Relaxed structures: BiSb3S2Te4

One point defect at a time was put into BiSb3S2Te4: Te-on-S antisite (3-fold site); Te-on-Sb antisite (site 2 of 3). The perfect cell has 30 atoms. Its lattice was held, and the atoms relaxed.

BiSb3S2Te4 (P1), relaxed in LDA (VASP):
30
Lattice="0.9077 4.1482 -7.1055 -9.7561 -2.0741 0.1657 -0.9077 8.2963 7.1055" pbc="T T T"
Sb -7.147 4.151 -5.402
Bi -1.028 4.147 -4.795
S -5.884 2.073 -4.166
S -9.127 4.147 -3.415
Te -3.428 4.148 -2.835
Sb -7.531 2.076 -2.149
Sb -7.531 6.224 -2.149
Sb -1.852 2.073 -1.456
Sb -1.852 6.221 -1.456
Te -6.071 0.001 -0.631
Te -6.071 4.149 -0.631
Te -6.071 8.297 -0.631
Te -9.682 2.075 0.125
Te -9.682 6.223 0.125
Te -3.611 2.073 0.848
Te -3.611 6.222 0.848
Te -3.611 10.37 0.848
Sb -8.055 4.151 1.704
Sb -8.055 8.299 1.704
Bi -1.935 4.147 2.311
Bi -1.935 8.295 2.311
S -6.791 2.073 2.94
S -6.791 6.222 2.94
S -10.034 4.147 3.691
S -10.034 8.295 3.691
Te -4.336 4.148 4.271
Te -4.336 8.296 4.271
Sb -8.438 6.224 4.957
Sb -2.76 6.221 5.65
Te -10.59 6.223 7.23

A neutral Te-on-S antisite (3-fold site) in BiSb3S2Te4 (P1), 30-atom cell, relaxed in LDA (VASP):
30
Lattice="0.9077 4.1482 -7.1055 -9.7561 -2.0741 0.1657 -0.9077 8.2963 7.1055" pbc="T T T"
Sb -7.177 4.238 -5.437
Bi -1.028 4.148 -4.788
Te -5.525 2.077 -4.203
S -9.167 4.164 -3.413
Te -3.405 4.182 -2.811
Sb -7.582 2.084 -2.087
Sb -7.575 6.217 -2.15
Sb -1.82 2.069 -1.451
Sb -1.848 6.254 -1.451
Te -6.114 0.015 -0.621
Te -6.099 4.15 -0.615
Te -6.097 8.283 -0.642
Te -9.743 2.122 0.112
Te -9.703 6.176 0.111
Te -3.608 2.062 0.834
Te -3.635 6.227 0.832
Te -3.584 10.373 0.804
Sb -8.066 4.149 1.716
Sb -8.061 8.206 1.66
Bi -1.983 4.145 2.308
Bi -1.963 8.293 2.305
S -6.808 2.093 2.94
S -6.799 6.198 2.943
S -10.057 4.147 3.711
S -10.057 8.278 3.696
Te -4.34 4.172 4.279
Te -4.294 8.244 4.31
Sb -8.483 6.223 4.96
Sb -2.675 6.199 5.65
Te -10.58 6.223 7.246

A neutral Te-on-Sb antisite (site 2 of 3) in BiSb3S2Te4 (P1), 30-atom cell, relaxed in LDA (VASP):
30
Lattice="0.9077 4.1482 -7.1055 -9.7561 -2.0741 0.1657 -0.9077 8.2963 7.1055" pbc="T T T"
Sb -7.158 4.14 -5.41
Bi -0.9 4.096 -4.779
S -5.867 2.091 -4.165
S -9.111 4.133 -3.39
Te -3.463 4.315 -3.016
Sb -7.516 2.062 -2.131
Sb -7.511 6.232 -2.132
Te -2.218 2.137 -1.521
Sb -1.796 6.253 -1.457
Te -6.017 8.294 -0.665
Te -6.062 -0.011 -0.603
Te -6.054 4.138 -0.622
Te -9.716 2.026 0.091
Te -9.7 6.247 0.135
Te -3.577 6.208 0.849
Te -3.585 10.371 0.873
Te -3.729 1.96 1.177
Sb -8.079 4.113 1.676
Sb -8.034 8.355 1.69
Bi -1.929 4.114 2.331
Bi -1.922 8.281 2.334
S -6.814 2.088 2.938
S -6.755 6.205 2.926
S -9.898 8.273 3.626
S -10.014 4.143 3.689
Te -4.433 8.265 4.227
Te -4.299 4.176 4.281
Sb -8.371 6.201 4.922
Sb -2.758 6.236 5.668
Te -10.59 6.267 7.205
